Relaxed structures: RbIn5S8

In RbIn5S8, one S atom in 16 (site 4 of 4) was replaced by Cl, Se or I. All runs used one cell of 28 atoms, in which the atoms and the lattice relaxed.

Cl substituting for S (site 4 of 4) in RbIn5S8 (C2/m), 1 in 16, relaxed in r2SCAN:
28
Lattice="-0.0417 7.6975 0.1478 -2.3139 0.1886 9.2901 9.698 -1.9804 -0.296" pbc="T T T"
Rb 9.586 5.703 -0.139
S 6.51 -0.154 -0.049
S 6.51 3.681 0.04
In 5.446 1.706 1.305
In 5.423 5.568 1.339
S 0.842 2.102 2.818
S 0.697 5.952 2.99
S 4.343 0.162 3.242
S 7.241 1.993 3.242
S 4.267 4.009 3.187
S 7.226 5.887 3.302
In 1.93 0.148 4.088
In 1.888 4.041 4.179
In -1.05 2.065 4.528
In 8.486 3.935 4.541
In 5.25 2.104 4.891
In 5.237 5.75 4.95
S 0.006 0.156 5.94
S 2.968 2.001 5.983
S -0.034 3.919 6.029
S 2.952 5.839 6.054
Cl 6.432 0.052 6.296
S 6.468 3.907 6.259
In 2.062 0.126 7.72
In 2.081 3.943 7.79
S 1.009 2.02 9.15
Rb -1.987 4.048 9.206
S 0.982 5.867 9.18

Cl substituting for S (site 4 of 4) in RbIn5S8 (C2/m), 1 in 16, relaxed in PBEsol:
28
Lattice="-0.0092 7.6271 0.0483 -2.2488 0.06 9.1517 9.6549 -1.9193 -0.2081" pbc="T T T"
S 6.432 -0.046 -0.024
S 6.45 3.776 0.041
Rb 9.277 5.687 -0.003
In 5.369 1.841 1.327
In 5.313 5.688 1.338
S 0.915 1.97 2.697
S 0.775 5.762 2.822
S 4.345 3.872 3.118
S 4.402 0.043 3.185
S 7.264 1.921 3.209
S 7.284 5.769 3.199
In 1.986 0.027 3.989
In 1.963 3.887 4.063
In -0.979 1.947 4.398
In -1.123 5.762 4.669
In 5.328 2.033 4.902
In 5.321 5.643 4.89
S 0.09 0.075 5.825
S 3.004 1.91 5.869
S 0.051 3.797 5.888
S 2.994 5.713 5.903
S 6.555 3.846 6.224
Cl 6.476 0.011 6.29
In 2.075 0.065 7.629
In 2.13 3.858 7.662
S 1.02 1.962 9.009
Rb -1.805 3.889 9.008
S 0.986 5.772 8.992

Se substituting for S (site 4 of 4) in RbIn5S8 (C2/m), 1 in 16, relaxed in r2SCAN:
28
Lattice="0.0227 7.7857 -0.0013 -2.1205 -0.0076 9.1279 9.6331 -1.9185 -0.0655" pbc="T T T"
S 6.357 0.006 0.139
S 6.4 3.908 0.169
Rb 9.218 5.83 0.161
In 5.256 1.955 1.44
In 5.201 5.857 1.418
S 0.811 1.969 2.677
S 0.805 5.791 2.687
S 4.323 -0.019 3.132
S 4.347 3.923 3.12
S 7.212 1.965 3.331
S 7.28 5.859 3.282
In 1.946 -0.025 3.761
In 2 3.875 3.903
In -1.041 1.943 4.539
In -1.04 5.836 4.562
In 5.535 5.839 5.147
In 5.57 2.024 5.271
S 0.325 0.003 5.703
S 0.267 3.892 5.759
S 3.191 1.997 5.907
S 3.191 5.823 5.93
S 6.754 3.958 6.371
Se 6.737 -0.005 6.476
In 2.265 0.009 7.6
In 2.335 3.9 7.625
S 1.161 1.96 8.907
S 1.136 5.848 8.878
Rb -1.669 3.924 9.023

Se substituting for S (site 4 of 4) in RbIn5S8 (C2/m), 1 in 16, relaxed in PBEsol:
28
Lattice="0.0008 7.7372 0.0001 -2.0518 0 9.0258 9.5198 -1.9334 -0.0202" pbc="T T T"
S 6.333 -0.002 0.135
Rb 0.006 3.907 0.063
S 6.334 3.871 0.141
Rb 9.469 5.766 0.065
In 5.19 1.931 1.425
In 5.184 5.807 1.426
S 0.828 1.941 2.644
S 0.822 5.796 2.657
S 4.345 -0.001 3.139
S 4.344 3.871 3.142
S 7.186 1.94 3.274
S 7.193 5.798 3.273
In 1.98 -0.002 3.811
In 1.982 3.869 3.844
In -1.013 1.935 4.483
In -1.019 5.803 4.514
In 5.484 1.973 5.159
In 5.483 5.766 5.154
S 0.3 0 5.699
S 0.279 3.869 5.711
S 3.118 1.947 5.847
S 3.121 5.792 5.852
S 6.665 3.872 6.349
Se 6.668 -0.001 6.447
In 2.274 0 7.556
In 2.278 3.869 7.562
S 1.133 1.935 8.853
S 1.128 5.804 8.853

I substituting for S (site 4 of 4) in RbIn5S8 (C2/m), 1 in 16, relaxed in r2SCAN:
28
Lattice="0.0936 7.7584 -0.1817 -2.3894 -0.2331 9.4073 9.7745 -1.8263 -0.2687" pbc="T T T"
S 6.49 0.11 -0.053
S 6.572 4.075 -0.148
Rb 9.45 5.786 -0.111
Rb 0.746 3.922 -0.03
In 5.559 2.155 1.141
In 5.45 6.037 1.118
S 0.905 1.753 2.773
S 0.796 5.608 2.795
S 4.343 3.758 2.983
S 7.415 5.797 3.011
S 7.32 1.875 3.125
S 4.342 -0.189 3.247
In 1.937 -0.231 4.106
In 1.974 3.712 4.088
In -1.033 1.795 4.444
In 8.624 3.861 4.353
In 5.347 5.642 4.659
In 5.335 2.086 4.793
S 3.061 5.742 5.844
S 0.057 -0.069 5.912
S 3.049 1.952 5.897
S 0.023 3.729 5.869
S 6.608 3.917 6.06
I 6.545 -0.004 6.571
In 2.131 3.739 7.655
In 2.016 -0.17 7.766
S 1.013 5.69 8.963
S 1.064 1.819 9.069

I substituting for S (site 4 of 4) in RbIn5S8 (C2/m), 1 in 16, relaxed in PBEsol:
28
Lattice="0.075 7.6988 -0.146 -2.3286 -0.1857 9.2914 9.7096 -1.8352 -0.2281" pbc="T T T"
S 6.527 4.019 -0.118
S 6.463 0.083 -0.045
Rb 0.749 3.891 -0.027
Rb 9.333 5.734 -0.004
In 5.513 2.098 1.172
In 5.39 5.954 1.159
S 0.913 1.781 2.72
S 0.79 5.602 2.759
S 4.338 3.756 2.983
S 7.369 5.751 3.023
S 7.289 1.87 3.124
S 4.355 -0.149 3.227
In 1.945 -0.188 4.044
In 1.968 3.723 4.053
In -1.013 1.806 4.398
In 8.578 3.834 4.368
In 5.329 5.606 4.676
In 5.319 2.072 4.791
S 0.037 3.718 5.838
S 3.034 5.697 5.806
S 0.084 -0.046 5.854
S 3.022 1.924 5.852
S 6.579 3.882 6.079
I 6.541 -0.009 6.542
In 2.144 3.739 7.605
In 2.056 -0.127 7.681
S 1.021 5.679 8.905
S 1.076 1.825 9.012
